Relaxed structures: Zn2CdS3

In Zn2CdS3, every S atom was replaced by Se or Te. Each began in the structure of Zn2CdS3, and the atoms and the lattice relaxed within its symmetry.

Zn2CdSe3 (Cmc21), relaxed in PBE (VASP):
{"group": "Cmc2_1", "cell": {"a": 12.481, "b": 7.21, "c": 6.802}, "sites": [["Cd", "4a", 0, 0.3278, 0.5005], ["Se", "4a", 0, 0.3138, 0.8945], ["Se", "8b", 0.1766, 0.1574, 0.3673], ["Zn", "8b", 0.1696, 0.1633, 0.0007]]}

Zn2CdTe3 (Cmc21), relaxed in PBE (VASP):
{"group": "Cmc2_1", "cell": {"a": 13.389, "b": 7.732, "c": 7.327}, "sites": [["Cd", "4a", 0, 0.3282, 0.9984], ["Te", "4a", 0, 0.3165, 0.6083], ["Te", "8b", 0.1752, 0.1583, 0.1321], ["Zn", "8b", 0.1693, 0.1642, 0.499]]}

Zn2CdSe3 (Cmc21), held on the lattice of Zn2CdS3, relaxed in PBE (VASP):
{"group": "Cmc2_1", "cell": {"a": 11.884, "b": 6.866, "c": 6.464}, "sites": [["Cd", "4a", 0, 0.3256, 0.4989], ["Se", "4a", 0, 0.3144, 0.8954], ["Se", "8b", 0.1775, 0.1556, 0.3669], ["Zn", "8b", 0.1695, 0.1642, 0.0015]]}
